Computed properties of TaWV2C4 (P2/m)

The starting structure is that of TaC (Fm-3m), with 1/2 of the Ta replaced by V and 1/4 of the Ta replaced by W in one ordered arrangement.

How was it computed?
Our DFT code relaxed the cell in PBEsol, with our DFT code's soft PAW datasets, plane waves to 420 eV, Gaussian smearing of 0.1 eV. A copy was also relaxed with the hybrid HSE06 (our DFT code), the hybrid HISS+SOC (our DFT code) and the machine-learned potential PET-OMat-S.

Computing times, on virtual CPUs of a shared AMD EPYC server
Method | k-points | One run
PBEsol (our DFT code) | 8×13×8 | 50 s on 1 CPU
r2SCAN (our DFT code) | 8×13×8 | 82 s on 1 CPU
OFR2 (VASP) | 8×13×8 | not given
HSE06 (our DFT code) | 7×11×7 | 56 s on 4 CPUs
HISS+SOC (our DFT code) | 7×11×7 | 3.7 min on 16 CPUs
PET-OMat-S | n/a | under 1 s on 1 CPU
One run is the wall time to compute the 8-atom cell from scratch, at fixed geometry with those k-points, plus any analysis of its bands, orbitals and charges, which differs between methods.

The formation energy's elemental references include diamond-cubic C. HSE06 tends to make a metal's bands too wide and its moments too large, so a GGA is often nearer to measurement. HISS+SOC tends to make a metal's bands too wide and its moments too large, so a GGA is often nearer to measurement. HISS is a doubly range-separated hybrid on PBE, with exact exchange only at middle range. The density of states is a broadened average over interpolated bands, and can be 20% or more from the value at the Fermi level itself.

What does the calculation predict?
Property | PBEsol | HSE06 | HISS+SOC | PET-OMat-S
Formation energy (eV/atom) | −0.393 | −0.385 | n/a | −0.337
Volume per atom (Å³) | 9.70 | 9.69 | 9.56 | 10.00
Bulk modulus (GPa) | 340 | n/a | n/a | 297
Density of states at E_F (states/eV per atom) | 0.45 | 0.34 | 0.31 | n/a
Shear modulus (GPa) | 223 | n/a | n/a | 182
Debye temperature from elasticity (K) | 696 | n/a | n/a | 632
Highest phonon at Γ (cm⁻¹) | 729 | n/a | n/a | 703

It has no band gap in PBEsol. It has none in HSE06 or HISS+SOC either.

What is known of its stability?
At 0 K, PBEsol finds it unstable, with imaginary vibration at the zone centre (down to 57i cm⁻¹).

Where are the atoms?
The crystal is monoclinic (P2/m). Its primitive cell in extended XYZ format, in Å:
8
Lattice="5.1984 0 -0.0123 0 3.0257 0 -1.7444 0 4.9385" pbc="T T T"
C 3.405 0 1.22
C 2.534 1.513 3.662
C 0.92 1.513 1.265
C 0.049 0 3.706
V 2.599 1.513 -0.006
V 1.727 0 2.463
Ta 0 0 0
W -0.872 1.513 2.469